Relaxed structures: Nb3Mo3PtAl

In Nb3Mo3PtAl, every Pt atom was replaced by Ni, Cu or Ag. Each began in the structure of Nb3Mo3PtAl, and the atoms and the lattice relaxed within its symmetry.

Nb3Mo3PtAl (Pmm2), relaxed in PBEsol (our DFT code):
{"group": "Pmm2", "cell": {"a": 5.01, "b": 5.046, "c": 5.048}, "sites": [["Al", "1a", 0, 0, 0.998], ["Mo", "1c", 0.5, 0, 0.7554], ["Mo", "2f", 0.2474, 0.5, 0.9955], ["Nb", "1c", 0.5, 0, 0.2523], ["Nb", "2g", 0, 0.251, 0.5006], ["Pt", "1d", 0.5, 0.5, 0.5021]]}

Nb3Mo3PtAl (Pmm2), relaxed in r2SCAN (our DFT code):
{"group": "Pmm2", "cell": {"a": 5.039, "b": 5.079, "c": 5.084}, "sites": [["Al", "1a", 0, 0, 0.9981], ["Mo", "1c", 0.5, 0, 0.756], ["Mo", "2f", 0.2465, 0.5, 0.9952], ["Nb", "1c", 0.5, 0, 0.2523], ["Nb", "2g", 0, 0.2509, 0.5008], ["Pt", "1d", 0.5, 0.5, 0.5018]]}

Nb3Mo3PtAl (Pmm2), relaxed in TM (VASP):
{"group": "Pmm2", "cell": {"a": 5.032, "b": 5.063, "c": 5.065}, "sites": [["Al", "1a", 0, 0, 0.9982], ["Mo", "1c", 0.5, 0, 0.7551], ["Mo", "2f", 0.2474, 0.5, 0.9957], ["Nb", "1c", 0.5, 0, 0.2521], ["Nb", "2g", 0, 0.2509, 0.5008], ["Pt", "1d", 0.5, 0.5, 0.5017]]}

Nb3Mo3NiAl (Pmm2), relaxed in PBEsol (our DFT code):
{"group": "Pmm2", "cell": {"a": 4.95, "b": 4.995, "c": 4.989}, "sites": [["Al", "1a", 0, 0, 0.9983], ["Mo", "1c", 0.5, 0, 0.7532], ["Mo", "2f", 0.2504, 0.5, 0.9937], ["Nb", "1c", 0.5, 0, 0.2557], ["Nb", "2g", 0, 0.2537, 0.5007], ["Ni", "1d", 0.5, 0.5, 0.5039]]}

Nb3Mo3NiAl (Pmm2), relaxed in r2SCAN (our DFT code):
{"group": "Pmm2", "cell": {"a": 4.98, "b": 5.03, "c": 5.022}, "sites": [["Al", "1a", 0, 0, 0.9984], ["Mo", "1c", 0.5, 0, 0.7533], ["Mo", "2f", 0.2502, 0.5, 0.9934], ["Nb", "1c", 0.5, 0, 0.2558], ["Nb", "2g", 0, 0.2538, 0.5008], ["Ni", "1d", 0.5, 0.5, 0.5042]]}

Nb3Mo3CuAl (Pmm2), relaxed in PBEsol (our DFT code):
{"group": "Pmm2", "cell": {"a": 4.971, "b": 5.007, "c": 5.005}, "sites": [["Al", "1a", 0, 0, 0.9995], ["Cu", "1d", 0.5, 0.5, 0.5017], ["Mo", "1c", 0.5, 0, 0.7552], ["Mo", "2f", 0.2469, 0.5, 0.9942], ["Nb", "1c", 0.5, 0, 0.2517], ["Nb", "2g", 0, 0.2509, 0.5018]]}

Nb3Mo3CuAl (Pmm2), relaxed in r2SCAN (our DFT code):
{"group": "Pmm2", "cell": {"a": 5.005, "b": 5.04, "c": 5.038}, "sites": [["Al", "1a", 0, 0, 0.9997], ["Cu", "1d", 0.5, 0.5, 0.5016], ["Mo", "1c", 0.5, 0, 0.7561], ["Mo", "2f", 0.2459, 0.5, 0.9938], ["Nb", "1c", 0.5, 0, 0.2513], ["Nb", "2g", 0, 0.251, 0.5019]]}

Nb3Mo3AgAl (Pmm2), relaxed in PBEsol (our DFT code):
{"group": "Pmm2", "cell": {"a": 5.034, "b": 5.072, "c": 5.064}, "sites": [["Ag", "1d", 0.5, 0.5, 0.5003], ["Al", "1a", 0, 0, 0.9999], ["Mo", "1c", 0.5, 0, 0.7589], ["Mo", "2f", 0.2414, 0.5, 0.9945], ["Nb", "1c", 0.5, 0, 0.2473], ["Nb", "2g", 0, 0.247, 0.5023]]}

Nb3Mo3AgAl (Pmm2), relaxed in r2SCAN (our DFT code):
{"group": "Pmm2", "cell": {"a": 5.069, "b": 5.11, "c": 5.099}, "sites": [["Ag", "1d", 0.5, 0.5, 0.5002], ["Al", "1a", 0, 0, 0.0002], ["Mo", "1c", 0.5, 0, 0.7603], ["Mo", "2f", 0.2391, 0.5, 0.9941], ["Nb", "1c", 0.5, 0, 0.2465], ["Nb", "2g", 0, 0.2468, 0.5024]]}

Nb3Mo3AgAl (Pmm2), relaxed in TM (VASP):
{"group": "Pmm2", "cell": {"a": 5.059, "b": 5.092, "c": 5.084}, "sites": [["Ag", "1d", 0.5, 0.5, 0.5003], ["Al", "1a", 0, 0, 0], ["Mo", "1c", 0.5, 0, 0.7587], ["Mo", "2f", 0.2414, 0.5, 0.9948], ["Nb", "1c", 0.5, 0, 0.247], ["Nb", "2g", 0, 0.2471, 0.5022]]}
